Trigonal Ti4HfCN4 from first principles

The starting structure is that of Ti5CN4 (R-3m), with 1/5 of the Ti replaced by Hf in one ordered arrangement.

How was it computed?
PBE: plane-wave DFT (Quantum ESPRESSO), gave the structure
PET-MAD-S 1.6: machine-learned potential, relaxed for itself

Computing times, on virtual CPUs of a shared server
Method | k-points | One run
PBE (Quantum ESPRESSO) | 12×12×12 | 6.7 min on 8 CPUs
PET-MAD-S 1.6 | n/a | under 1 s on 1 CPU
One run is the wall time to compute the 10-atom cell from scratch, at fixed geometry with those k-points, plus any analysis of its bands, orbitals and charges, which differs between methods.

The density of states is a broadened average over interpolated bands, and can be 20% or more from the value at the Fermi level itself. The formation energy's elemental references include diamond-cubic C. The k-mesh alone can make changes of about 3% in the density of states, so its trend here is hardly resolved.

Where are the atoms?
data_Ti4HfCN4
_symmetry_space_group_name_H-M 'R3m'
_symmetry_Int_Tables_number 160
_cell_length_a 3.072
_cell_length_b 3.072
_cell_length_c 37.355
_cell_angle_alpha 90
_cell_angle_beta 90
_cell_angle_gamma 120
loop_
_atom_site_label
_atom_site_fract_x
_atom_site_fract_y
_atom_site_fract_z
C1 0 0 0.5031
N1 0 0 0.9027
N2 0 0 0.3001
N3 0 0 0.6982
N4 0 0 0.0963
Ti1 0 0 0.3965
Ti2 0 0 0.9994
Ti3 0 0 0.6011
Ti4 0 0 0.2023
Hf1 0 0 0.8002

What is known of its stability?
At 0 K, PET-MAD-S 1.6 finds no imaginary vibration in a supercell of 40 atoms.

What does the calculation predict?
Property | PBE | PET-MAD-S 1.6
Formation energy (eV/atom) | −1.563 | −1.808
Volume per atom (Å³) | 10.18 | 10.13
Bulk modulus (GPa) | n/a | 248
Density of states at E_F (states/eV per atom) | 0.39 | n/a

It has no band gap in PBE, and the states at the Fermi level are mainly Ti d.